Crystal record: AuBiTe2O8 (P2)

AuBiTe2O8 was derived from AuSbW2O8 (P2; itself made from FeWO4 by substitution) by replacing W by Te, then replacing Sb by Bi.

The geometry is from PBEsol (VASP, 520 eV cutoff) under symmetry constraints. Single-point runs followed with the hybrid HSE06@PBE (GPAW) and LAK (VASP).

Computing times, on virtual CPUs of a shared server
Method | k-points | One run
PBEsol (VASP) | 5×4×5 | not given
LAK (VASP) | 5×4×5 | not given
HSE06@PBE (GPAW) | 3×2×3 | 2.6 min on 4 CPUs
One run is the wall time to compute the 12-atom cell from scratch, at fixed geometry with those k-points, plus any analysis of its bands, orbitals and charges, which differs between methods.

A machine-learned potential finds that this structure, once disturbed, distorts and gains at least 17 meV per atom. The HSE06@PBE k-mesh misses a band edge, which was reached by a step of 0.08 eV along the PBEsol bands. Spin-orbit coupling is left out of the properties listed below, though the crystal holds Bi and Te.

The crystal is monoclinic (P2). Its primitive cell in fractional coordinates:
a, b, c = 5.387, 6.629, 5.205 Å; α, β, γ = 90°, 101.94°, 90°
O 0.7318 0.3108 0.6651
O 0.2682 0.3108 0.3349
O 0.2661 0.6575 0.8426
O 0.7339 0.6575 0.1574
O 0.6918 0.8957 0.722
O 0.3082 0.8957 0.278
O 0.703 0.081 0.2218
O 0.297 0.081 0.7782
Bi 0 0.433 0
Te 0.5 0.1187 0.5
Te 0.5 0.8704 0
Au 0 0.6882 0.5

Property | Method and value
Band gap (eV) | PBEsol gives 0.93, HSE06@PBE gives 1.93, LAK gives 1.38
Formation energy (eV/atom) | PBEsol gives −0.856
Volume per atom (Å³) | PBEsol gives 15.16
Harmonic-mean electron mass (m_e) | PBEsol gives 0.707

In PBEsol the gap is indirect; the valence edge is mainly Au d and O p; the conduction edge is mainly O p and Te s. In Quantum ESPRESSO, PBEsol gives a formation energy of −0.739 eV/atom. The machine-learned potential MACE-MPA-0+D3(BJ) has no result, as it relaxes the crystal to another structure.